Crystal record: BaCaCdSe3 (Cmcm)

BaCaCdSe3 was built from BaCaZnS3 (Cmcm) by replacing Zn by Cd, then replacing S by Se.

How was it computed?
The geometry is from r2SCAN (our DFT code, 500 eV cutoff) under symmetry constraints. Single-point runs followed with the hybrid HSE06 (VASP). Values from PBEsol (our DFT code) follow a separate relaxation.

Computing times, on virtual CPUs of a shared AMD EPYC server
Method | k-points | One run
r2SCAN (our DFT code) | 6×6×2 | 2.1 min on 1 CPU
PBEsol (our DFT code) | 6×6×2 | 76 s on 1 CPU
r2SCAN+D3(BJ) (our DFT code) | 6×6×2 | 59 s on 1 CPU
TASK (VASP) | 6×6×2 | not given
r2SCAN0 (our DFT code) | 4×4×1 | 78 s on 2 CPUs
HSE06 (VASP) | 4×4×1 | not given
One run is the wall time to compute the 12-atom cell from scratch, at fixed geometry with those k-points, plus any analysis of its bands, orbitals and charges, which differs between methods.

Where are the atoms?
The crystal is orthorhombic, Cmcm (No. 63), with a = 4.365 Å, b = 14.428 Å, c = 11.075 Å. Its sites are Se 4c (0, 0.0807, 1/4), 8f (0, 0.3638, 0.0624); Ca 4a (0, 0, 0); Cd 4c (0, 0.4730, 1/4); Ba 4c (0, 0.2467, 3/4). Ba has 6 Se at 3.31 to 3.41 Å.

What does the calculation predict?
Band gap (eV): r2SCAN gives 2.34, HSE06 gives 2.75, PBEsol gives 1.77
Formation energy (eV/atom): r2SCAN gives −1.790, PBEsol gives −1.542
Volume per atom (Å³): r2SCAN gives 29.06, PBEsol gives 27.69
Mean static permittivity: r2SCAN gives 13.5, PBEsol gives 14.4
Harmonic-mean electron mass (m_e): r2SCAN gives 0.256, PBEsol gives 0.206
Harmonic-mean hole mass (m_e): r2SCAN gives 0.55, PBEsol gives 0.41

In r2SCAN the gap is direct; the valence edge is mainly Se p. r2SCAN0 typically makes a semiconductor's gap 0.7 eV too wide. The hybrid r2SCAN0 in our DFT code disagrees on the band gap, giving 3.73 eV. TASK in the program VASP disagrees on the harmonic-mean electron mass, giving 0.350 m_e.

What is known of its stability?
At 0 K, r2SCAN finds no imaginary vibration at the zone centre, though PBEsol finds it unstable against strain.